Relaxed structures: WSeTe

Biaxial strain was applied to WSeTe in the (001) plane. Positive strain is tensile. Indices refer to the conventional cell of the ordered crystal (Pm). The atoms and the rest of the lattice relaxed, so that the only stress is the imposed one.

WSeTe (Pm), -1% biaxial strain in the (001) plane, relaxed in PBE+D3(BJ) (VASP):
{"group": "Pm", "cell": {"a": 6.034, "b": 3.335, "c": 13.585, "beta": 95.05}, "sites": [["Se", "1a", 0.4267, 0, 0.6475], ["Se", "1a", 0.6123, 0, 0.0967], ["Se", "1b", 0.538, 0.5, 0.3686], ["Se", "1b", 0.9274, 0.5, 0.6045], ["Te", "1a", 0.03, 0, 0.3891], ["Te", "1a", 0.9095, 0, 0.842], ["Te", "1b", 0.1304, 0.5, 0.1556], ["Te", "1b", 0.4225, 0.5, 0.882], ["W", "1a", 0.2048, 0, 0.0056], ["W", "1a", 0.6662, 0, 0.501], ["W", "1b", 0.3021, 0.5, 0.5151], ["W", "1b", 0.8303, 0.5, 0.9923]]}

WSeTe (Pm), +1% biaxial strain in the (001) plane, relaxed in PBE+D3(BJ) (VASP):
{"group": "Pm", "cell": {"a": 6.156, "b": 3.402, "c": 13.264, "beta": 95.35}, "sites": [["Se", "1a", 0.4266, 0, 0.6491], ["Se", "1a", 0.6136, 0, 0.096], ["Se", "1b", 0.5389, 0.5, 0.3669], ["Se", "1b", 0.9274, 0.5, 0.6035], ["Te", "1a", 0.0306, 0, 0.3896], ["Te", "1a", 0.9085, 0, 0.8402], ["Te", "1b", 0.1306, 0.5, 0.1577], ["Te", "1b", 0.4207, 0.5, 0.8829], ["W", "1a", 0.2031, 0, 0.006], ["W", "1a", 0.6653, 0, 0.5012], ["W", "1b", 0.3042, 0.5, 0.515], ["W", "1b", 0.8306, 0.5, 0.9921]]}

WSeTe (Pm), +2% biaxial strain in the (001) plane, relaxed in PBE+D3(BJ) (VASP):
{"group": "Pm", "cell": {"a": 6.217, "b": 3.436, "c": 13.067, "beta": 95.44}, "sites": [["Se", "1a", 0.4277, 0, 0.6497], ["Se", "1a", 0.6126, 0, 0.0965], ["Se", "1b", 0.5405, 0.5, 0.3649], ["Se", "1b", 0.9277, 0.5, 0.6025], ["Te", "1a", 0.0333, 0, 0.3896], ["Te", "1a", 0.9069, 0, 0.8395], ["Te", "1b", 0.1289, 0.5, 0.1596], ["Te", "1b", 0.4188, 0.5, 0.8836], ["W", "1a", 0.2014, 0, 0.0068], ["W", "1a", 0.6661, 0, 0.5007], ["W", "1b", 0.3067, 0.5, 0.5141], ["W", "1b", 0.8293, 0.5, 0.9926]]}

WSeTe (Pm), +2% biaxial strain in the (001) plane, other dimensions held, relaxed in PBE+D3(BJ) (VASP):
{"group": "Pm", "cell": {"a": 6.217, "b": 3.436, "c": 13.458, "beta": 95.29}, "sites": [["Se", "1a", 0.4243, 0, 0.6475], ["Se", "1a", 0.6152, 0, 0.0923], ["Se", "1b", 0.538, 0.5, 0.3707], ["Se", "1b", 0.9245, 0.5, 0.6024], ["Te", "1a", 0.0305, 0, 0.3928], ["Te", "1a", 0.9101, 0, 0.842], ["Te", "1b", 0.1316, 0.5, 0.1539], ["Te", "1b", 0.4225, 0.5, 0.8843], ["W", "1a", 0.2038, 0, 0.0049], ["W", "1a", 0.6637, 0, 0.5023], ["W", "1b", 0.3036, 0.5, 0.516], ["W", "1b", 0.8324, 0.5, 0.991]]}
